Relaxed structures: KNaMg2Si4O10F2

A uniaxial stress strained KNaMg2Si4O10F2 along [100]. Positive strain is tensile. The atoms and the rest of the lattice relaxed, so that the only stress is the imposed one.

KNaMg2Si4O10F2 (C2/m), relaxed in r2SCAN:
{"group": "C2/m", "cell": {"a": 5.291, "b": 9.079, "c": 10.244, "beta": 101.3}, "sites": [["F", "4i", 0.0943, 0, 0.3914], ["K", "2a", 0, 0, 0], ["Mg", "4h", 0, 0.1659, 0.5], ["Na", "2d", 0, 0.5, 0.5], ["O", "4i", 0.0527, 0.5, 0.1694], ["O", "8j", 0.1405, 0.3187, 0.3834], ["O", "8j", 0.1916, 0.2475, 0.8401], ["Si", "8j", 0.0812, 0.33, 0.226]]}

KNaMg2Si4O10F2 (C2/m), relaxed in PBEsol:
{"group": "C2/m", "cell": {"a": 5.306, "b": 9.102, "c": 10.323, "beta": 101.35}, "sites": [["F", "4i", 0.0937, 0, 0.392], ["K", "2a", 0, 0, 0], ["Mg", "4h", 0, 0.1654, 0.5], ["Na", "2d", 0, 0.5, 0.5], ["O", "4i", 0.0516, 0.5, 0.1703], ["O", "8j", 0.1406, 0.3183, 0.3843], ["O", "8j", 0.1916, 0.2471, 0.8396], ["Si", "8j", 0.0815, 0.3299, 0.2273]]}

KNaMg2Si4O10F2 (C2/m), -1.5% uniaxial strain along [100], relaxed in r2SCAN:
{"group": "C2/m", "cell": {"a": 5.212, "b": 9.128, "c": 10.248, "beta": 100.79}, "sites": [["F", "4i", 0.0946, 0, 0.3909], ["K", "2a", 0, 0, 0], ["Mg", "4h", 0, 0.1655, 0.5], ["Na", "2d", 0, 0.5, 0.5], ["O", "4i", 0.0523, 0.5, 0.1703], ["O", "8j", 0.1395, 0.3191, 0.3835], ["O", "8j", 0.1891, 0.2463, 0.8406], ["Si", "8j", 0.082, 0.3309, 0.2264]]}

KNaMg2Si4O10F2 (C2/m), -1.5% uniaxial strain along [100], relaxed in PBEsol:
{"group": "C2/m", "cell": {"a": 5.227, "b": 9.149, "c": 10.327, "beta": 100.89}, "sites": [["F", "4i", 0.0937, 0, 0.3915], ["K", "2a", 0, 0, 0], ["Mg", "4h", 0, 0.1651, 0.5], ["Na", "2d", 0, 0.5, 0.5], ["O", "4i", 0.0494, 0.5, 0.1712], ["O", "8j", 0.1393, 0.3187, 0.3843], ["O", "8j", 0.1892, 0.2454, 0.8401], ["Si", "8j", 0.0818, 0.3307, 0.2277]]}

KNaMg2Si4O10F2 (C2/m), -3% uniaxial strain along [100], relaxed in r2SCAN:
{"group": "C2/m", "cell": {"a": 5.133, "b": 9.175, "c": 10.241, "beta": 99.9}, "sites": [["F", "4i", 0.0961, 0, 0.3904], ["K", "2a", 0, 0, 0], ["Mg", "4h", 0, 0.1651, 0.5], ["Na", "2d", 0, 0.5, 0.5], ["O", "4i", 0.0533, 0.5, 0.1712], ["O", "8j", 0.1398, 0.3196, 0.3835], ["O", "8j", 0.1806, 0.2437, 0.841], ["Si", "8j", 0.0862, 0.3317, 0.2269]]}

KNaMg2Si4O10F2 (C2/m), -3% uniaxial strain along [100], relaxed in PBEsol:
{"group": "C2/m", "cell": {"a": 5.147, "b": 9.193, "c": 10.323, "beta": 100.09}, "sites": [["F", "4i", 0.0947, 0, 0.391], ["K", "2a", 0, 0, 0], ["Mg", "4h", 0, 0.1647, 0.5], ["Na", "2d", 0, 0.5, 0.5], ["O", "4i", 0.0466, 0.5, 0.172], ["O", "8j", 0.1393, 0.3192, 0.3844], ["O", "8j", 0.1798, 0.2412, 0.8404], ["Si", "8j", 0.0854, 0.3315, 0.2281]]}

KNaMg2Si4O10F2 (C2/m), -4.5% uniaxial strain along [100], relaxed in r2SCAN:
{"group": "C2/m", "cell": {"a": 5.054, "b": 9.217, "c": 10.25, "beta": 99.15}, "sites": [["F", "4i", 0.0969, 0, 0.3901], ["K", "2a", 0, 0, 0], ["Mg", "4h", 0, 0.1647, 0.5], ["Na", "2d", 0, 0.5, 0.5], ["O", "4i", 0.0481, 0.5, 0.1724], ["O", "8j", 0.1395, 0.32, 0.3836], ["O", "8j", 0.1705, 0.2387, 0.8408], ["Si", "8j", 0.0892, 0.3325, 0.2275]]}

KNaMg2Si4O10F2 (C2/m), -4.5% uniaxial strain along [100], relaxed in PBEsol:
{"group": "C2/m", "cell": {"a": 5.068, "b": 9.233, "c": 10.331, "beta": 99.22}, "sites": [["F", "4i", 0.096, 0, 0.3906], ["K", "2a", 0, 0, 0], ["Mg", "4h", 0, 0.1643, 0.5], ["Na", "2d", 0, 0.5, 0.5], ["O", "4i", 0.0436, 0.5, 0.1732], ["O", "8j", 0.1395, 0.3196, 0.3845], ["O", "8j", 0.1679, 0.2362, 0.8402], ["Si", "8j", 0.0898, 0.3323, 0.2288]]}

KNaMg2Si4O10F2 (C2/m), -4.5% uniaxial strain along [100], other dimensions held, relaxed in r2SCAN:
{"group": "C2/m", "cell": {"a": 5.053, "b": 9.079, "c": 10.225, "beta": 100.79}, "sites": [["F", "4i", 0.0916, 0, 0.3887], ["K", "2a", 0, 0, 0], ["Mg", "4h", 0, 0.165, 0.5], ["Na", "2d", 0, 0.5, 0.5], ["O", "4i", 0.0203, 0.5, 0.169], ["O", "8j", 0.1346, 0.3199, 0.3826], ["O", "8j", 0.1823, 0.2334, 0.8434], ["Si", "8j", 0.0765, 0.3319, 0.2255]]}

KNaMg2Si4O10F2 (C2/m), -4.5% uniaxial strain along [100], other dimensions held, relaxed in PBEsol:
{"group": "C2/m", "cell": {"a": 5.067, "b": 9.102, "c": 10.305, "beta": 100.85}, "sites": [["F", "4i", 0.0905, 0, 0.3894], ["K", "2a", 0, 0, 0], ["Mg", "4h", 0, 0.1646, 0.5], ["Na", "2d", 0, 0.5, 0.5], ["O", "4i", 0.0148, 0.5, 0.17], ["O", "8j", 0.1345, 0.3195, 0.3834], ["O", "8j", 0.1794, 0.2306, 0.8427], ["Si", "8j", 0.077, 0.3318, 0.2267]]}
